Relaxed structures: TiPdGe

In TiPdGe, one Ti atom in 9 was replaced by Zr or Nb. All runs used one cell of 27 atoms, in which the atoms and the lattice relaxed.

TiPdGe (P31m), relaxed in r2SCAN (VASP):
{"group": "P31m", "cell": {"a": 6.596, "c": 3.721}, "sites": [["Ge", "1a", 0, 0, 0.0003], ["Ge", "2b", "1/3", "2/3", 0.4996], ["Pd", "3c", 0, 0.2595, 0.5004], ["Ti", "3c", 0, 0.588, 0.9997]]}

Zr substituting for Ti in TiPdGe (P31m), 1 in 9, relaxed in r2SCAN (VASP):
27
Lattice="3.305 5.7366 -3.7412 3.305 -5.7366 -3.7412 -6.6103 0 -3.7415" pbc="T T T"
Ti -1.34 -2.363 -7.501
Ge 0.039 0 -7.488
Ti 2.737 0 -7.473
Ge 6.534 0 -7.47
Ti -1.34 2.363 -7.501
Ge -3.289 -1.95 -5.661
Pd -1.715 0 -5.681
Ge -3.289 1.95 -5.661
Pd -2.433 -4.263 -5.613
Ge 0.01 -3.777 -5.575
Ge 3.307 -1.923 -5.607
Pd 0.871 -1.461 -5.594
Pd 4.877 0 -5.565
Pd 0.871 1.461 -5.594
Ge 3.307 1.923 -5.607
Ge 0.01 3.777 -5.575
Pd -2.433 4.263 -5.613
Zr -3.875 0 -3.753
Ti 1.945 -3.371 -3.736
Ti -1.375 -2.375 -3.733
Ge -0.061 0 -3.74
Ti 2.698 0 -3.744
Ti -1.375 2.375 -3.733
Ti 1.945 3.371 -3.736
Pd 0.857 -1.479 -1.881
Pd 0.857 1.479 -1.881
Pd -1.735 0 -1.843

Zr substituting for Ti in TiPdGe (P31m), 1 in 9, relaxed in PBEsol (GPAW):
27
Lattice="3.2832 5.7006 -3.7119 3.2832 -5.7006 -3.7119 -6.5673 0 -3.7127" pbc="T T T"
Ti -1.334 -2.355 -7.444
Ge 0.044 0 -7.43
Ti 2.725 0 -7.413
Ge 6.504 0 -7.412
Ti -1.334 2.355 -7.444
Pd -2.423 -4.239 -5.572
Ge -3.268 -1.933 -5.618
Ge 3.285 -1.91 -5.563
Pd -1.696 0 -5.642
Ge -3.268 1.933 -5.618
Ge 3.285 1.91 -5.563
Pd -2.423 4.239 -5.572
Ge 0.009 -3.757 -5.531
Pd 0.858 -1.449 -5.545
Pd 4.856 0 -5.521
Pd 0.858 1.449 -5.545
Ge 0.009 3.757 -5.531
Ti 1.93 -3.347 -3.707
Ti -1.373 -2.366 -3.703
Zr -3.84 0 -3.724
Ge -0.068 0 -3.71
Ti 2.683 0 -3.717
Ti -1.373 2.366 -3.703
Ti 1.93 3.347 -3.707
Pd 0.846 -1.465 -1.869
Pd 0.846 1.465 -1.869
Pd -1.714 0 -1.822

Nb substituting for Ti in TiPdGe (P31m), 1 in 9, relaxed in r2SCAN (VASP):
27
Lattice="3.2954 5.6991 -3.7394 3.2954 -5.6991 -3.7394 -6.5909 0 -3.7394" pbc="T T T"
Ti -1.37 -2.357 -7.484
Ge -0.005 0 -7.483
Ti 2.716 0 -7.496
Ti -1.37 2.357 -7.484
Pd -2.459 -4.198 -5.586
Ge -0.008 -3.802 -5.596
Ge -3.299 -1.885 -5.617
Ge 3.294 -1.886 -5.615
Pd 0.853 -1.485 -5.612
Pd -1.686 0 -5.634
Pd 4.892 0 -5.621
Pd 0.853 1.485 -5.612
Ge -3.299 1.885 -5.617
Ge 3.294 1.886 -5.615
Ge -0.008 3.802 -5.596
Pd -2.459 4.198 -5.586
Ti 1.939 -3.346 -3.744
Ti -1.362 -2.337 -3.73
Ge -6.543 0 -3.731
Nb -3.864 0 -3.73
Ge -0.005 0 -3.742
Ti 2.725 0 -3.732
Ti -1.362 2.337 -3.73
Ti 1.939 3.346 -3.744
Pd 0.843 -1.494 -1.89
Pd 0.843 1.494 -1.89
Pd -1.683 0 -1.833

Nb substituting for Ti in TiPdGe (P31m), 1 in 9, relaxed in PBEsol (GPAW):
27
Lattice="3.2762 5.6653 -3.709 3.2762 -5.6653 -3.709 -6.5524 0 -3.709" pbc="T T T"
Ti -1.363 -2.349 -7.425
Ge -0.004 0 -7.422
Ti 2.703 0 -7.433
Ti -1.363 2.349 -7.425
Ge -3.277 -1.876 -5.573
Ge 3.274 -1.876 -5.569
Pd 0.844 -1.469 -5.566
Pd -1.671 0 -5.586
Pd 4.868 0 -5.575
Pd 0.844 1.469 -5.566
Ge -3.277 1.876 -5.573
Ge 3.274 1.876 -5.569
Pd -2.445 -4.183 -5.543
Ge -0.007 -3.777 -5.548
Ge -0.007 3.777 -5.548
Pd -2.445 4.183 -5.543
Ti 1.925 -3.324 -3.713
Ti -1.359 -2.326 -3.699
Ge -6.511 0 -3.702
Nb -3.837 0 -3.701
Ge -0.004 0 -3.711
Ti 2.711 0 -3.702
Ti -1.359 2.326 -3.699
Ti 1.925 3.324 -3.713
Pd 0.838 -1.477 -1.872
Pd 0.838 1.477 -1.872
Pd -1.67 0 -1.822
